Ag4LiF5 (R-3m)

Ag4LiF5 was derived from Na4LiF5 (R-3m; itself made from NaF by substitution) by replacing Na by Ag.

VASP relaxed the cell in PBEsol, with PBE PAW potentials (Li_sv, F, Ag), a 520 eV cutoff, Gaussian smearing of 0.1 eV. A copy was also relaxed with the machine-learned potential SevenNet-0.

Computing times, on virtual CPUs of a shared server
Method | k-points | One run
PBEsol (VASP) | 11×11×11 | 2.8 min on 8 CPUs
SevenNet-0 | n/a | under 1 s on 1 CPU
One run is the wall time to compute the 10-atom cell from scratch, at fixed geometry with those k-points, plus any analysis of its bands, orbitals and charges, which differs between methods.

The cell's proportions changed by 31% as it relaxed. The density of states is a broadened average over interpolated bands, and can be 20% or more from the value at the Fermi level itself. The orbitals' densities at the program's own Fermi level add up to more than the PBEsol density of states. Two such values in three are over 10% too low, and some by half.

Property | PBEsol | SevenNet-0
Formation energy (eV/atom) | −1.292 | −1.346
Volume per atom (Å³) | 12.45 | 13.86
Density of states at E_F (states/eV per atom) | 0.07 | n/a

It has no band gap in PBEsol, and the states at the Fermi level are mainly Ag d and F p.

At 0 K, SevenNet-0 finds a vibration that is very soft or unstable.

data_Ag4LiF5
_symmetry_space_group_name_H-M 'R-3m'
_symmetry_Int_Tables_number 166
_cell_length_a 2.989
_cell_length_b 2.989
_cell_length_c 48.255
_cell_angle_alpha 90
_cell_angle_beta 90
_cell_angle_gamma 120
loop_
_atom_site_label
_atom_site_fract_x
_atom_site_fract_y
_atom_site_fract_z
Li1 0 0 0.5
F1 0 0 0.4051
F2 0 0 0
F3 0 0 0.1892
Ag1 0 0 0.1075
Ag2 0 0 0.2975